LiIrBiAsO6 (R3)

LiIrBiAsO6 was modelled from LiIrBi2O6 (R3) by replacing 50% of the Bi by As in an ordered pattern.

Structure relaxed by r2SCAN in our DFT code. Relaxed separately: the hybrid HSE06 (our DFT code) and PBEsol (our DFT code).

Computing times, on virtual CPUs of a shared AMD EPYC server
Method | k-points | One run
r2SCAN (our DFT code) | 7×7×7 | 91 s on 1 CPU
PBEsol (our DFT code) | 7×7×7 | 60 s on 1 CPU
r2SCAN+rVV10 (our DFT code) | 7×7×7 | 47 s on 1 CPU
HSE06 (our DFT code) | 7×7×7 | 72 s on 6 CPUs
HSE06 (VASP) | 4×4×4 | not given
One run is the wall time to compute the 10-atom cell from scratch, at fixed geometry with those k-points, plus any analysis of its bands, orbitals and charges, which differs between methods.

An atom moved by 0.9 Å as the cell relaxed, so its bonds may not be those that it was built with. The cell's proportions changed by 22% as it relaxed. Spin-orbit coupling is left out of the properties listed below, though the crystal holds Bi and Ir.

data_LiIrBiAsO6
_symmetry_space_group_name_H-M 'R3'
_symmetry_Int_Tables_number 146
_cell_length_a 5.173
_cell_length_b 5.173
_cell_length_c 15.898
_cell_angle_alpha 90
_cell_angle_beta 90
_cell_angle_gamma 120
loop_
_atom_site_label
_atom_site_fract_x
_atom_site_fract_y
_atom_site_fract_z
Li1 0 0 0.9473
O1 0.2936 0.3109 0.2735
O2 0.0141 0.3052 0.1428
Ir1 0 0 0.5397
As1 0 0 0.2137
Bi1 0 0 0.7357

At 0 K, r2SCAN finds no imaginary vibration at the zone centre.

Property | r2SCAN | HSE06 | PBEsol
Band gap (eV) | 1.76 | 2.84 | 1.19
Formation energy (eV/atom) | −1.310 | −1.228 | −1.260
Volume per atom (Å³) | 12.28 | 12.26 | 12.24
Bulk modulus (GPa) | n/a | 103 | 94
Harmonic-mean electron mass (m_e) | 1.012 | 0.932 | 1.046
Shear modulus (GPa) | n/a | 50 | 45

In r2SCAN the gap is indirect; the valence edge is mainly Ir d and O p. Local-orbital vdW-DF-C09 in the program SIESTA has no result, as it relaxes the crystal to another structure. TM in the program VASP has no result, as its relaxation didn't settle in 14 steps.